Computed properties of TiVW2N2 (Imm2)

The starting structure is that of Ti2N (I4_1/amd), with 1/2 of the Ti replaced by W and 1/4 of the Ti replaced by V in one ordered arrangement.

Method
PBE: plane-wave DFT (VASP), gave the structure
PET-OMAD-S: machine-learned potential, relaxed for itself

Computing times, on virtual CPUs of a shared server
Method | k-points | Work | Runs | Total CPU time
PBE (VASP) | 8×5×1 or 13×13×13 | 4 cells of 6 to 24 atoms, relaxed | 22 | 8.7 h
r2SCAN+rVV10 (VASP) | 8×5×1 or 13×13×13 | 4 cells of 6 to 24 atoms, fixed geometry | 4 | 11 h
PET-OMAD-S | n/a | 4 cells of 6 to 24 atoms, relaxed, some with phonons and elastic constants | 79 | 0.4 min
This crystal was computed as one of a series. A total includes any relaxation, mostly from another method's geometry, and further runs for band edges, spin states, other properties or references, whose cells and meshes can differ.

The density of states is a broadened average over interpolated bands, and can be 20% or more from the value at the Fermi level itself.

Structure
The crystal is orthorhombic (Imm2). Its primitive cell in JSON:
{"lattice_angstrom": [[-2.1151, 2.1109, 3.9221], [2.1151, -2.1109, 3.9221], [2.1151, 2.1109, -3.9221]], "species": ["N", "N", "Ti", "V", "W", "W"], "fractional": [[0.2554, 0.7554, 0.5], [0.9975, 0.9975, 0.0], [0.988, 0.488, 0.5], [0.5175, 0.0175, 0.5], [0.2615, 0.2615, 0.0], [0.7303, 0.7303, 0.0]]}

Stability
At 0 K, PET-OMAD-S finds no imaginary vibration in a supercell of 48 atoms.

Properties
Property | PBE | PET-OMAD-S
Formation energy (eV/atom) | −0.628 | −0.745
Volume per atom (Å³) | 11.67 | 11.41
Bulk modulus (GPa) | n/a | 263
Density of states at E_F (states/eV per atom) | 0.49 | n/a

It has no band gap in PBE, and the states at the Fermi level are mainly W d and V d.